Relaxed structures: CaPb2Te3

A uniaxial stress strained CaPb2Te3 along [010]. Positive strain is tensile. The atoms and the rest of the lattice relaxed, so that the only stress is the imposed one.

CaPb2Te3 (Immm), -1% uniaxial strain along [010], relaxed in r2SCAN (VASP):
{"group": "Immm", "cell": {"a": 4.595, "b": 6.428, "c": 13.825}, "sites": [["Ca", "2a", 0, 0, 0], ["Pb", "4i", 0, 0, 0.3326], ["Te", "2d", 0, 0.5, 0], ["Te", "4j", 0, 0.5, 0.3372]]}

CaPb2Te3 (Immm), -1% uniaxial strain along [010], relaxed in PBEsol (GPAW):
{"group": "Immm", "cell": {"a": 4.524, "b": 6.328, "c": 13.615}, "sites": [["Ca", "2a", 0, 0, 0], ["Pb", "4i", 0, 0, 0.3328], ["Te", "2d", 0, 0.5, 0], ["Te", "4j", 0, 0.5, 0.3365]]}

CaPb2Te3 (Immm), -0.5% uniaxial strain along [010], relaxed in r2SCAN (VASP):
{"group": "Immm", "cell": {"a": 4.592, "b": 6.46, "c": 13.82}, "sites": [["Ca", "2a", 0, 0, 0], ["Pb", "4i", 0, 0, 0.3327], ["Te", "2d", 0, 0.5, 0], ["Te", "4j", 0, 0.5, 0.3372]]}

CaPb2Te3 (Immm), -0.5% uniaxial strain along [010], relaxed in PBEsol (GPAW):
{"group": "Immm", "cell": {"a": 4.523, "b": 6.36, "c": 13.61}, "sites": [["Ca", "2a", 0, 0, 0], ["Pb", "4i", 0, 0, 0.3328], ["Te", "2d", 0, 0.5, 0], ["Te", "4j", 0, 0.5, 0.3365]]}

CaPb2Te3 (Immm), +0.5% uniaxial strain along [010], relaxed in r2SCAN (VASP):
{"group": "Immm", "cell": {"a": 4.589, "b": 6.525, "c": 13.809}, "sites": [["Ca", "2a", 0, 0, 0], ["Pb", "4i", 0, 0, 0.3328], ["Te", "2d", 0, 0.5, 0], ["Te", "4j", 0, 0.5, 0.3373]]}

CaPb2Te3 (Immm), +0.5% uniaxial strain along [010], relaxed in PBEsol (GPAW):
{"group": "Immm", "cell": {"a": 4.52, "b": 6.424, "c": 13.601}, "sites": [["Ca", "2a", 0, 0, 0], ["Pb", "4i", 0, 0, 0.3329], ["Te", "2d", 0, 0.5, 0], ["Te", "4j", 0, 0.5, 0.3366]]}

CaPb2Te3 (Immm), +1% uniaxial strain along [010], relaxed in r2SCAN (VASP):
{"group": "Immm", "cell": {"a": 4.587, "b": 6.558, "c": 13.803}, "sites": [["Ca", "2a", 0, 0, 0], ["Pb", "4i", 0, 0, 0.3329], ["Te", "2d", 0, 0.5, 0], ["Te", "4j", 0, 0.5, 0.3373]]}

CaPb2Te3 (Immm), +1% uniaxial strain along [010], relaxed in PBEsol (GPAW):
{"group": "Immm", "cell": {"a": 4.519, "b": 6.456, "c": 13.597}, "sites": [["Ca", "2a", 0, 0, 0], ["Pb", "4i", 0, 0, 0.333], ["Te", "2d", 0, 0.5, 0], ["Te", "4j", 0, 0.5, 0.3367]]}

CaPb2Te3 (Immm), +1% uniaxial strain along [010], other dimensions held, relaxed in r2SCAN (VASP):
{"group": "Immm", "cell": {"a": 4.591, "b": 6.558, "c": 13.814}, "sites": [["Ca", "2a", 0, 0, 0], ["Pb", "4i", 0, 0, 0.3329], ["Te", "2d", 0, 0.5, 0], ["Te", "4j", 0, 0.5, 0.3373]]}

CaPb2Te3 (Immm), +1% uniaxial strain along [010], other dimensions held, relaxed in PBEsol (GPAW):
{"group": "Immm", "cell": {"a": 4.521, "b": 6.456, "c": 13.606}, "sites": [["Ca", "2a", 0, 0, 0], ["Pb", "4i", 0, 0, 0.333], ["Te", "2d", 0, 0.5, 0], ["Te", "4j", 0, 0.5, 0.3367]]}
